Relaxed structures: Fe2Co3PtNi2

In Fe2Co3PtNi2, every Pt atom was replaced by Mn or Pd. Each began in the structure of Fe2Co3PtNi2, and the atoms and the lattice relaxed within its symmetry.

Fe2Co3PtNi2 (Pmmm), spin-polarized, relaxed in r2SCAN:
{"group": "Pmmm", "cell": {"a": 3.585, "b": 3.634, "c": 7.132}, "sites": [["Co", "1g", 0, 0.5, 0.5], ["Co", "2t", 0.5, 0.5, 0.2621], ["Fe", "2q", 0, 0, 0.2636], ["Ni", "1d", 0.5, 0, 0.5], ["Ni", "1e", 0, 0.5, 0], ["Pt", "1b", 0.5, 0, 0]]}
